Relaxed structures: NaHClBr

Biaxial strain was applied to NaHClBr in the (100) plane. Positive strain is tensile. Indices refer to the conventional cell of the ordered crystal (Cm). The atoms and the rest of the lattice relaxed, so that the only stress is the imposed one.

NaHClBr (started in Cm), relaxed in AM05 (VASP):
{"group": "R3m", "cell": {"a": 4.523, "c": 18.392}, "sites": [["Br", "3a", 0, 0, 0.4058], ["Cl", "3a", 0, 0, 0.5847], ["H", "3a", 0, 0, 0.506], ["Na", "3a", 0, 0, 0.9981]]}

NaHClBr (Cm), relaxed in r2SCAN+D3(BJ) (our DFT code):
{"group": "Cm", "cell": {"a": 7.458, "b": 4.313, "c": 6.654, "beta": 112.24}, "sites": [["Br", "2a", 0.4121, 0, 0.2295], ["Cl", "2a", 0.0865, 0.5, 0.76], ["H", "2a", 0.0093, 0.5, 0.5254], ["Na", "2a", 0.4987, 0.5, 0.993]]}

NaHClBr (Cm), -0.75% biaxial strain in the (100) plane, relaxed in r2SCAN (our DFT code) (doubtful: two programs disagree under PBEsol):
{"group": "Cm", "cell": {"a": 7.636, "b": 4.361, "c": 6.628, "beta": 111.5}, "sites": [["Br", "2a", 0.4046, 0, 0.2255], ["Cl", "2a", 0.0914, 0.5, 0.7585], ["H", "2a", 0.0106, 0.5, 0.527], ["Na", "2a", 0, 0, 0.9968]]}

NaHClBr (Cm), -0.75% biaxial strain in the (100) plane, relaxed in PBEsol (our DFT code) (doubtful: two programs disagree under PBEsol):
{"group": "Cm", "cell": {"a": 7.67, "b": 4.376, "c": 6.547, "beta": 111.86}, "sites": [["Br", "2a", 0.4054, 0, 0.2276], ["Cl", "2a", 0.0936, 0.5, 0.7654], ["H", "2a", 0.0089, 0.5, 0.5225], ["Na", "2a", 0.4986, 0.5, 0.9923]]}

NaHClBr (Cm), -0.75% biaxial strain in the (100) plane, relaxed in AM05 (VASP):
{"group": "Cm", "cell": {"a": 7.869, "b": 4.491, "c": 6.616, "beta": 112.25}, "sites": [["Br", "2a", 0.4049, 0, 0.224], ["Cl", "2a", 0.0912, 0.5, 0.7606], ["H", "2a", 0.0091, 0.5, 0.5237], ["Na", "2a", 0.0013, 0, 0.9995]]}

NaHClBr (Cm), -0.75% biaxial strain in the (100) plane, relaxed in r2SCAN+D3(BJ) (our DFT code):
{"group": "Cm", "cell": {"a": 7.499, "b": 4.282, "c": 6.608, "beta": 111.06}, "sites": [["Br", "2a", 0.4051, 0, 0.2298], ["Cl", "2a", 0.0925, 0.5, 0.7593], ["H", "2a", 0.0103, 0.5, 0.5255], ["Na", "2a", 0.4987, 0.5, 0.9932]]}

NaHClBr (Cm), +0.75% biaxial strain in the (100) plane, relaxed in r2SCAN (our DFT code) (doubtful: two programs disagree under PBEsol):
{"group": "Cm", "cell": {"a": 7.55, "b": 4.427, "c": 6.727, "beta": 113.78}, "sites": [["Br", "2a", 0.4175, 0, 0.2251], ["Cl", "2a", 0.0802, 0.5, 0.7586], ["H", "2a", 0.009, 0.5, 0.5271], ["Na", "2a", 0.4999, 0.5, 0.997]]}

NaHClBr (Cm), +0.75% biaxial strain in the (100) plane, relaxed in PBEsol (our DFT code) (doubtful: two programs disagree under PBEsol):
{"group": "Cm", "cell": {"a": 7.581, "b": 4.442, "c": 6.646, "beta": 113.75}, "sites": [["Br", "2a", 0.4162, 0, 0.2278], ["Cl", "2a", 0.0843, 0.5, 0.765], ["H", "2a", 0.0078, 0.5, 0.5223], ["Na", "2a", 0.4983, 0.5, 0.9926]]}

NaHClBr (Cm), +0.75% biaxial strain in the (100) plane, relaxed in AM05 (VASP):
{"group": "Cm", "cell": {"a": 7.792, "b": 4.558, "c": 6.717, "beta": 113.95}, "sites": [["Br", "2a", 0.4131, 0, 0.2232], ["Cl", "2a", 0.0838, 0.5, 0.7595], ["H", "2a", 0.0088, 0.5, 0.524], ["Na", "2a", 0.0008, 0, 0.0011]]}

NaHClBr (Cm), +0.75% biaxial strain in the (100) plane, relaxed in r2SCAN+D3(BJ) (our DFT code):
{"group": "Cm", "cell": {"a": 7.378, "b": 4.347, "c": 6.705, "beta": 114.14}, "sites": [["Br", "2a", 0.4247, 0, 0.2303], ["Cl", "2a", 0.0758, 0.5, 0.7603], ["H", "2a", 0.0074, 0.5, 0.5249], ["Na", "2a", 0.4988, 0.5, 0.9923]]}

NaHClBr (Cm), +1.5% biaxial strain in the (100) plane, relaxed in r2SCAN (our DFT code) (doubtful: two programs disagree under PBEsol):
{"group": "Cm", "cell": {"a": 7.479, "b": 4.46, "c": 6.778, "beta": 115.22}, "sites": [["Br", "2a", 0.4272, 0, 0.2262], ["Cl", "2a", 0.0717, 0.5, 0.7577], ["H", "2a", 0.0076, 0.5, 0.527], ["Na", "2a", 0.0001, 0, 0.9969]]}

NaHClBr (Cm), +1.5% biaxial strain in the (100) plane, relaxed in PBEsol (our DFT code) (doubtful: two programs disagree under PBEsol):
{"group": "Cm", "cell": {"a": 7.534, "b": 4.475, "c": 6.695, "beta": 114.69}, "sites": [["Br", "2a", 0.4221, 0, 0.2282], ["Cl", "2a", 0.0789, 0.5, 0.764], ["H", "2a", 0.0072, 0.5, 0.5224], ["Na", "2a", 0.4984, 0.5, 0.9932]]}

NaHClBr (Cm), +1.5% biaxial strain in the (100) plane, relaxed in AM05 (VASP):
{"group": "Cm", "cell": {"a": 7.754, "b": 4.592, "c": 6.766, "beta": 114.78}, "sites": [["Br", "2a", 0.4172, 0, 0.2232], ["Cl", "2a", 0.0804, 0.5, 0.7585], ["H", "2a", 0.0087, 0.5, 0.5241], ["Na", "2a", 0.0004, 0, 0.0021]]}

NaHClBr (Cm), +1.5% biaxial strain in the (100) plane, relaxed in r2SCAN+D3(BJ) (our DFT code):
{"group": "Cm", "cell": {"a": 7.043, "b": 4.379, "c": 6.763, "beta": 120.85}, "sites": [["Br", "2a", 0.0192, 0.5, 0.7521], ["Cl", "2a", 0.4724, 0, 0.2499], ["H", "2a", 0.001, 0.5, 0.4789], ["Na", "2a", 0.0008, 0, 0.0112]]}

NaHClBr (Cm), +1.5% biaxial strain in the (100) plane, other dimensions held, relaxed in r2SCAN (our DFT code) (doubtful: two programs disagree under PBEsol):
{"group": "Cm", "cell": {"a": 7.613, "b": 4.46, "c": 6.778, "beta": 112.9}, "sites": [["Br", "2a", 0.4131, 0, 0.223], ["Cl", "2a", 0.0822, 0.5, 0.7546], ["H", "2a", 0.0102, 0.5, 0.5286], ["Na", "2a", 0.0011, 0, 0.0016]]}

NaHClBr (Cm), +1.5% biaxial strain in the (100) plane, other dimensions held, relaxed in PBEsol (our DFT code) (doubtful: two programs disagree under PBEsol):
{"group": "Cm", "cell": {"a": 7.645, "b": 4.475, "c": 6.695, "beta": 113.1}, "sites": [["Br", "2a", 0.4134, 0, 0.2268], ["Cl", "2a", 0.0852, 0.5, 0.761], ["H", "2a", 0.0087, 0.5, 0.5234], ["Na", "2a", 0.4994, 0.5, 0.9965]]}

NaHClBr (Cm), +1.5% biaxial strain in the (100) plane, other dimensions held, relaxed in AM05 (VASP):
{"group": "Cm", "cell": {"a": 7.848, "b": 4.592, "c": 6.766, "beta": 113.42}, "sites": [["Br", "2a", 0.4109, 0, 0.222], ["Cl", "2a", 0.0843, 0.5, 0.7556], ["H", "2a", 0.0094, 0.5, 0.5245], ["Na", "2a", 0.0019, 0, 0.0056]]}

NaHClBr (Cm), +1.5% biaxial strain in the (100) plane, other dimensions held, relaxed in r2SCAN+D3(BJ) (our DFT code):
{"group": "Cm", "cell": {"a": 7.472, "b": 4.379, "c": 6.756, "beta": 112.63}, "sites": [["Br", "2a", 0.4157, 0, 0.2278], ["Cl", "2a", 0.0816, 0.5, 0.7558], ["H", "2a", 0.0094, 0.5, 0.5271], ["Na", "2a", 0.4999, 0.5, 0.9971]]}
